Relaxed structures: TaNb2Ge2

In TaNb2Ge2, one Ge atom in 12 was replaced by Al, As or In. All runs used one cell of 30 atoms, in which the atoms and the lattice relaxed.

TaNb2Ge2 (P4/mbm), relaxed in HSE06:
{"group": "P4/mbm", "cell": {"a": 6.812, "c": 3.548}, "sites": [["Ge", "4g", 0.1327, 0.3673, 0], ["Nb", "4h", 0.1694, 0.6694, 0.5], ["Ta", "2a", 0, 0, 0]]}

Al substituting for Ge in TaNb2Ge2 (P4/mbm), 1 in 12, relaxed in r2SCAN:
{"group": "Amm2", "cell": {"a": 10.647, "b": 9.695, "c": 9.667}, "sites": [["Al", "2a", 0, 0, 0.8703], ["Ge", "2a", 0, 0, 0.1286], ["Ge", "4c", 0.3313, 0, 0.8673], ["Ge", "4c", 0.3332, 0, 0.1324], ["Ge", "4d", 0, 0.1323, 0.5005], ["Ge", "8f", 0.3338, 0.132, 0.5003], ["Nb", "2b", 0.5, 0, 0.3305], ["Nb", "2b", 0.5, 0, 0.6705], ["Nb", "4c", 0.1662, 0, 0.6686], ["Nb", "4c", 0.1662, 0, 0.3295], ["Nb", "4e", 0.5, 0.1691, 0.9994], ["Nb", "8f", 0.1672, 0.1713, 0.0004], ["Ta", "4d", 0, 0.249, 0.2502], ["Ta", "8f", 0.3339, 0.2497, 0.2503]]}

Al substituting for Ge in TaNb2Ge2 (P4/mbm), 1 in 12, relaxed in PBEsol:
{"group": "Amm2", "cell": {"a": 10.527, "b": 9.661, "c": 9.631}, "sites": [["Al", "2a", 0, 0, 0.8697], ["Ge", "2a", 0, 0, 0.129], ["Ge", "4c", 0.3312, 0, 0.867], ["Ge", "4c", 0.3331, 0, 0.1328], ["Ge", "4d", 0, 0.1327, 0.5005], ["Ge", "8f", 0.3339, 0.1324, 0.5002], ["Nb", "2b", 0.5, 0, 0.3314], ["Nb", "2b", 0.5, 0, 0.6694], ["Nb", "4c", 0.1661, 0, 0.3305], ["Nb", "4c", 0.1664, 0, 0.6674], ["Nb", "4e", 0.5, 0.168, 0.9994], ["Nb", "8f", 0.1673, 0.1706, 0.0008], ["Ta", "4d", 0, 0.2489, 0.2501], ["Ta", "8f", 0.3339, 0.2498, 0.2502]]}

Al substituting for Ge in TaNb2Ge2 (P4/mbm), 1 in 12, relaxed in HSE06:
{"group": "Amm2", "cell": {"a": 10.612, "b": 9.662, "c": 9.638}, "sites": [["Al", "2a", 0, 0, 0.8699], ["Ge", "2a", 0, 0, 0.1285], ["Ge", "4c", 0.3313, 0, 0.8675], ["Ge", "4c", 0.3332, 0, 0.1322], ["Ge", "4d", 0, 0.1321, 0.5005], ["Ge", "8f", 0.3338, 0.1319, 0.5003], ["Nb", "2b", 0.5, 0, 0.3301], ["Nb", "2b", 0.5, 0, 0.6711], ["Nb", "4c", 0.1663, 0, 0.3291], ["Nb", "4c", 0.1664, 0, 0.6688], ["Nb", "4e", 0.5, 0.1696, 0.9996], ["Nb", "8f", 0.1672, 0.1718, 0.0005], ["Ta", "4d", 0, 0.249, 0.2501], ["Ta", "8f", 0.3339, 0.2497, 0.2503]]}

As substituting for Ge in TaNb2Ge2 (P4/mbm), 1 in 12, relaxed in r2SCAN:
{"group": "Amm2", "cell": {"a": 10.673, "b": 9.652, "c": 9.69}, "sites": [["As", "2a", 0, 0, 0.8636], ["Ge", "2a", 0, 0, 0.1384], ["Ge", "4c", 0.3336, 0, 0.1337], ["Ge", "4c", 0.3341, 0, 0.8663], ["Ge", "4d", 0, 0.1338, 0.4992], ["Ge", "8f", 0.3332, 0.1344, 0.4998], ["Nb", "2b", 0.5, 0, 0.3321], ["Nb", "2b", 0.5, 0, 0.6671], ["Nb", "4c", 0.1673, 0, 0.667], ["Nb", "4c", 0.1676, 0, 0.3337], ["Nb", "4e", 0.5, 0.1673, 0.9998], ["Nb", "8f", 0.166, 0.1659, 0.0006], ["Ta", "4d", 0, 0.249, 0.7495], ["Ta", "8f", 0.3327, 0.2499, 0.7497]]}

As substituting for Ge in TaNb2Ge2 (P4/mbm), 1 in 12, relaxed in PBEsol:
{"group": "Amm2", "cell": {"a": 10.549, "b": 9.614, "c": 9.658}, "sites": [["As", "2a", 0, 0, 0.8636], ["Ge", "2a", 0, 0, 0.1383], ["Ge", "4c", 0.3335, 0, 0.134], ["Ge", "4c", 0.3341, 0, 0.8659], ["Ge", "4d", 0, 0.1341, 0.4993], ["Ge", "8f", 0.3331, 0.1347, 0.4999], ["Nb", "2b", 0.5, 0, 0.3329], ["Nb", "2b", 0.5, 0, 0.6665], ["Nb", "4c", 0.1671, 0, 0.6666], ["Nb", "4c", 0.1675, 0, 0.3344], ["Nb", "4e", 0.5, 0.1667, 0.9999], ["Nb", "8f", 0.1658, 0.165, 0.0002], ["Ta", "4d", 0, 0.249, 0.7496], ["Ta", "8f", 0.3327, 0.25, 0.7497]]}

As substituting for Ge in TaNb2Ge2 (P4/mbm), 1 in 12, relaxed in HSE06:
{"group": "Amm2", "cell": {"a": 10.639, "b": 9.619, "c": 9.654}, "sites": [["As", "2a", 0, 0, 0.8644], ["Ge", "2a", 0, 0, 0.1379], ["Ge", "4c", 0.3336, 0, 0.1334], ["Ge", "4c", 0.3342, 0, 0.8666], ["Ge", "4d", 0, 0.1336, 0.4992], ["Ge", "8f", 0.3331, 0.1341, 0.4998], ["Nb", "2b", 0.5, 0, 0.3316], ["Nb", "2b", 0.5, 0, 0.6676], ["Nb", "4c", 0.167, 0, 0.6681], ["Nb", "4c", 0.1675, 0, 0.333], ["Nb", "4e", 0.5, 0.1676, 0.9998], ["Nb", "8f", 0.1658, 0.1661, 0.0001], ["Ta", "4d", 0, 0.2488, 0.7496], ["Ta", "8f", 0.3327, 0.2499, 0.7498]]}

In substituting for Ge in TaNb2Ge2 (P4/mbm), 1 in 12, relaxed in r2SCAN:
{"group": "Amm2", "cell": {"a": 10.674, "b": 9.759, "c": 9.71}, "sites": [["Ge", "2a", 0, 0, 0.1343], ["Ge", "4c", 0.33, 0, 0.8671], ["Ge", "4c", 0.3335, 0, 0.1331], ["Ge", "4d", 0, 0.1329, 0.5005], ["Ge", "8f", 0.3369, 0.1323, 0.4983], ["In", "2a", 0, 0, 0.8669], ["Nb", "2b", 0.5, 0, 0.3294], ["Nb", "2b", 0.5, 0, 0.6693], ["Nb", "4c", 0.1674, 0, 0.3319], ["Nb", "4c", 0.1721, 0, 0.6592], ["Nb", "4e", 0.5, 0.1674, 0.9991], ["Nb", "8f", 0.1705, 0.175, 0.0079], ["Ta", "4d", 0, 0.2433, 0.248], ["Ta", "8f", 0.3346, 0.2494, 0.7494]]}

In substituting for Ge in TaNb2Ge2 (P4/mbm), 1 in 12, relaxed in PBEsol:
{"group": "Amm2", "cell": {"a": 10.552, "b": 9.72, "c": 9.677}, "sites": [["Ge", "2a", 0, 0, 0.1344], ["Ge", "4c", 0.3296, 0, 0.8668], ["Ge", "4c", 0.3337, 0, 0.1334], ["Ge", "4d", 0, 0.1332, 0.5002], ["Ge", "8f", 0.337, 0.1327, 0.4982], ["In", "2a", 0, 0, 0.8667], ["Nb", "2b", 0.5, 0, 0.3301], ["Nb", "2b", 0.5, 0, 0.6686], ["Nb", "4c", 0.1675, 0, 0.3324], ["Nb", "4c", 0.1718, 0, 0.6583], ["Nb", "4e", 0.5, 0.1662, 0.9989], ["Nb", "8f", 0.1705, 0.1739, 0.0084], ["Ta", "4d", 0, 0.2436, 0.2479], ["Ta", "8f", 0.3347, 0.2494, 0.7495]]}

In substituting for Ge in TaNb2Ge2 (P4/mbm), 1 in 12, relaxed in HSE06:
{"group": "Amm2", "cell": {"a": 10.641, "b": 9.728, "c": 9.677}, "sites": [["Ge", "2a", 0, 0, 0.1342], ["Ge", "4c", 0.3302, 0, 0.8672], ["Ge", "4c", 0.3335, 0, 0.1328], ["Ge", "4d", 0, 0.1325, 0.5006], ["Ge", "8f", 0.3368, 0.1319, 0.4983], ["In", "2a", 0, 0, 0.8672], ["Nb", "2b", 0.5, 0, 0.3292], ["Nb", "2b", 0.5, 0, 0.6697], ["Nb", "4c", 0.1674, 0, 0.3316], ["Nb", "4c", 0.1721, 0, 0.6597], ["Nb", "4e", 0.5, 0.1681, 0.9991], ["Nb", "8f", 0.1703, 0.1757, 0.0078], ["Ta", "4d", 0, 0.2433, 0.248], ["Ta", "8f", 0.3345, 0.2494, 0.7493]]}
